Relaxed structures: GaAlO3

In GaAlO3, every Al atom was replaced by In or Lu. Each began in the structure of GaAlO3, and the atoms and the lattice relaxed within its symmetry.

GaAlO3 (P2/m), unstable to distortion according to a learned potential, relaxed in PBEsol (VASP):
{"group": "P2/m", "cell": {"a": 4.727, "b": 3.06, "c": 9.881, "beta": 90.56}, "sites": [["Al", "2n", 0.4171, 0.5, 0.3342], ["Ga", "2m", 0.084, 0, 0.8287], ["O", "1a", 0, 0, 0], ["O", "1h", 0.5, 0.5, 0.5], ["O", "2m", 0.2442, 0, 0.2823], ["O", "2n", 0.2733, 0.5, 0.7716]]}

GaAlO3 (P2/m), unstable to distortion according to a learned potential, relaxed in GAM (VASP):
{"group": "P2/m", "cell": {"a": 4.775, "b": 3.1, "c": 9.919, "beta": 90.65}, "sites": [["Al", "2n", 0.4179, 0.5, 0.3352], ["Ga", "2m", 0.0841, 0, 0.8279], ["O", "1a", 0, 0, 0], ["O", "1h", 0.5, 0.5, 0.5], ["O", "2m", 0.2477, 0, 0.2843], ["O", "2n", 0.2748, 0.5, 0.7704]]}

GaAlO3 (P2/m), unstable to distortion according to a learned potential, relaxed in r2SCAN (VASP):
{"group": "P2/m", "cell": {"a": 4.655, "b": 3.057, "c": 9.824, "beta": 90.63}, "sites": [["Al", "2n", 0.3935, 0.5, 0.3365], ["Ga", "2m", 0.108, 0, 0.8302], ["O", "1a", 0, 0, 0], ["O", "1h", 0.5, 0.5, 0.5], ["O", "2m", 0.2136, 0, 0.2895], ["O", "2n", 0.3068, 0.5, 0.7778]]}

GaInO3 (P2/m), unstable to distortion according to a learned potential, relaxed in PBEsol (VASP):
{"group": "P2/m", "cell": {"a": 5.039, "b": 3.289, "c": 10.741, "beta": 91.91}, "sites": [["Ga", "2m", 0.0764, 0, 0.1596], ["In", "2n", 0.4148, 0.5, 0.6755], ["O", "1a", 0, 0, 0], ["O", "1h", 0.5, 0.5, 0.5], ["O", "2m", 0.2203, 0, 0.7396], ["O", "2n", 0.2368, 0.5, 0.211]]}

GaInO3 (P2/m), unstable to distortion according to a learned potential, relaxed in GAM (VASP):
{"group": "P2/m", "cell": {"a": 5.123, "b": 3.358, "c": 10.824, "beta": 91.65}, "sites": [["Ga", "2m", 0.0761, 0, 0.1597], ["In", "2n", 0.4145, 0.5, 0.6762], ["O", "1a", 0, 0, 0], ["O", "1h", 0.5, 0.5, 0.5], ["O", "2m", 0.2214, 0, 0.7386], ["O", "2n", 0.238, 0.5, 0.2107]]}

GaInO3 (P2/m), unstable to distortion according to a learned potential, relaxed in r2SCAN (VASP):
{"group": "P2/m", "cell": {"a": 4.807, "b": 3.291, "c": 10.597, "beta": 91.48}, "sites": [["Ga", "2m", 0.1426, 0, 0.1536], ["In", "2n", 0.3502, 0.5, 0.6694], ["O", "1a", 0, 0, 0], ["O", "1h", 0.5, 0.5, 0.5], ["O", "2m", 0.1256, 0, 0.7201], ["O", "2n", 0.3243, 0.5, 0.1931]]}

GaLuO3 (P2/m), unstable to distortion according to a learned potential, relaxed in GAM (VASP):
{"group": "P2/m", "cell": {"a": 5.333, "b": 3.436, "c": 10.813, "beta": 91.24}, "sites": [["Ga", "2m", 0.0557, 0, 0.1611], ["Lu", "2n", 0.4322, 0.5, 0.6835], ["O", "1a", 0, 0, 0], ["O", "1h", 0.5, 0.5, 0.5], ["O", "2m", 0.2351, 0, 0.7423], ["O", "2n", 0.2121, 0.5, 0.2131]]}

GaLuO3 (P2/m), unstable to distortion according to a learned potential, relaxed in r2SCAN (VASP):
{"group": "P2/m", "cell": {"a": 5.305, "b": 3.356, "c": 10.663, "beta": 91.55}, "sites": [["Ga", "2m", 0.0514, 0, 0.1629], ["Lu", "2n", 0.4387, 0.5, 0.6843], ["O", "1a", 0, 0, 0], ["O", "1h", 0.5, 0.5, 0.5], ["O", "2m", 0.2397, 0, 0.7433], ["O", "2n", 0.2047, 0.5, 0.2152]]}
